Crystal record: MgSnGe2O6 (R3)

The starting structure is that of MgTiO3 (R-3), with half of the Mg replaced by Sn and Ti replaced by Ge in one ordered arrangement.

Method
The geometry is from r2SCAN+rVV10 (our DFT code, 500 eV cutoff) under symmetry constraints. Single-point runs followed with the hybrid HSE06 (our DFT code). Values from rVV10 (our DFT code) follow a separate relaxation.

Computing times, on virtual CPUs of a shared AMD EPYC server
Method | k-points | One run
r2SCAN+rVV10 (our DFT code) | 7×7×7 | 1.8 min on 1 CPU
rVV10 (our DFT code) | 7×7×7 | 65 s on 1 CPU
r2SCAN (our DFT code) | 7×7×7 | 55 s on 1 CPU
DD-RSH-CAM (our DFT code) | 4×4×4 | 2.1 min on 1 CPU
HSE06 (our DFT code) | 7×7×7 | 89 s on 6 CPUs
RPA@r2SCAN (VASP) | n/a | not given
One run is the wall time to compute the 10-atom cell from scratch, at fixed geometry with those k-points, plus any analysis of its bands, orbitals and charges, which differs between methods. One run of DD-RSH-CAM (our DFT code) leaves out the run for its permittivity. The RPA's time for a cell covers about twenty starts of its program, on the primitive cell and several k-meshes, which count as one run.

Structure
The crystal is trigonal (R3). Its primitive cell in POSCAR format:
MgSnGe2O6
1.0
2.5098 1.449 6.2026
-2.5098 1.449 6.2026
0 -2.8981 6.2026
O Mg Ge Sn
6 1 2 1
Direct
0.5637 0.1873 0.9411
0.9411 0.5637 0.1873
0.1873 0.9411 0.5637
0.4558 0.7924 0.1188
0.7924 0.1188 0.4558
0.1188 0.4558 0.7924
0.5408 0.5408 0.5408
0.8446 0.8446 0.8446
0.1768 0.1768 0.1768
0.3787 0.3787 0.3787

Mg has 6 O at 1.94 to 2.32 Å; Sn has 3 O at 2.22 Å; Ge has 6 O at 1.86 to 1.96 Å.

Stability
At 0 K, r2SCAN+rVV10 finds no imaginary vibration at the zone centre. The RPA's numerical error is about 5 meV per atom in a crystal with a clear gap and 15 in one without, or at times three times that, so it doesn't resolve smaller differences. In RPA@r2SCAN (VASP), at the r2SCAN+rVV10 geometry, this crystal's formation energy from the elements is −1.911 eV/atom.

Properties
Property | r2SCAN+rVV10 | HSE06 | rVV10
Band gap (eV) | 3.27 | 4.04 | 1.96
Formation energy (eV/atom) | −1.912 | n/a | −1.830
Volume per atom (Å³) | 13.53 | n/a | 13.44
Bulk modulus (GPa) | n/a | n/a | 64
Harmonic-mean electron mass (m_e) | 0.343 | 0.339 | 0.296
Harmonic-mean hole mass (m_e) | n/a | 0.85 | 0.64

In r2SCAN+rVV10 the gap is direct; the valence edge is mainly O p and Sn s. The hybrid DD-RSH-CAM in our DFT code disagrees on the band gap, giving 5.38 eV.